TaNb4N5 (C2/m)

The starting structure is that of NbN (Fm-3m), with 1/5 of the Nb replaced by Ta in one ordered arrangement.

Method
PBEsol: plane-wave DFT (Quantum ESPRESSO), gave the structure
PET-OMat-S: machine-learned potential, relaxed for itself
optB86b-vdW: plane-wave DFT (VASP), relaxed for itself

Computing times, on virtual CPUs of a shared server
Method | k-points | One run
PBEsol (Quantum ESPRESSO) | 11×11×11 | 2.9 min on 16 CPUs
optB86b-vdW (VASP) | 11×11×11 | not given
r2SCAN (VASP) | 11×11×11 | not given
PET-OMat-S | n/a | under 1 s on 1 CPU
One run is the wall time to compute the 10-atom cell from scratch, at fixed geometry with those k-points, plus any analysis of its bands, orbitals and charges, which differs between methods.

A machine-learned potential finds that this structure, once disturbed, distorts and gains at least 56 meV per atom. The density of states is a broadened average over interpolated bands, and can be 20% or more from the value at the Fermi level itself.

Properties
Property | PBEsol | PET-OMat-S | optB86b-vdW
Formation energy (eV/atom) | −1.200 | −0.948 | n/a
Volume per atom (Å³) | 10.53 | 11.07 | 10.94
Bulk modulus (GPa) | n/a | 277 | n/a
Density of states at E_F (states/eV per atom) | 0.41 | n/a | 0.40

It has no band gap in PBEsol, and the states at the Fermi level are mainly Nb d.

Stability
At 0 K, PET-OMat-S finds it unstable, with imaginary vibration at the zone centre (down to 60i cm⁻¹).

Structure
The crystal is monoclinic (C2/m). Its primitive cell in POSCAR format:
TaNb4N5
1.0
0 -3.0572 0
-5.1662 1.5286 -0.0157
-1.4294 1.5286 -6.6728
N Nb Ta
5 4 1
Direct
0.0843 0.7843 0.3843
0.6938 0.6046 0.7829
0.3062 0.3954 0.2171
0.9157 0.2157 0.6157
0.5 0 0
0.1166 0.3155 0.9178
0.7047 0.0901 0.3192
0.2953 0.9099 0.6808
0.8834 0.6845 0.0822
0.5 0.5 0.5